Trigonal MgCuPCl from first principles

This crystal was built from MgMnPCl (R3m; itself made from MnO by substitution) by replacing Mn by Cu.

How was it computed?
Structure relaxed by PBE+D3(BJ) in the program VASP.

Computing times, on virtual CPUs of a shared server
Method | k-points | One run
PBE+D3(BJ) (VASP) | 12×12×12 | 2.6 min on 1 CPU
r2SCAN (VASP) | 12×12×12 | 14 min on 2 CPUs
One run is the wall time to compute the 4-atom cell from scratch, at fixed geometry with those k-points, plus any analysis of its bands, orbitals and charges, which differs between methods.

A machine-learned potential finds that this structure, once disturbed, distorts and gains at least 30 meV per atom. The density of states is a broadened average over interpolated bands, and can be 20% or more from the value at the Fermi level itself. The formation energy's elemental references include orthorhombic P. The Fermi velocity is from interpolated bands, which at times puts it 10 to 20% too low.

Where are the atoms?
The crystal is trigonal (R3m). Its primitive cell in extended XYZ format, in Å:
4
Lattice="1.8221 3.156 0 -1.8221 3.156 0 0 -2.104 6.54" pbc="T T T"
Mg 0 4.208 6.4
P 0 0 4.674
Cl 0 4.208 1.259
Cu 0 2.104 4.018

What does the calculation predict?
Formation energy (eV/atom): PBE+D3(BJ) gives −0.674
Volume per atom (Å³): PBE+D3(BJ) gives 18.80
Density of states at E_F (states/eV per atom): PBE+D3(BJ) gives 0.26
Mean Fermi velocity (10⁵ m/s): PBE+D3(BJ) gives 6.2

It has no band gap in PBE+D3(BJ), and the states at the Fermi level are mainly Cu d and P p.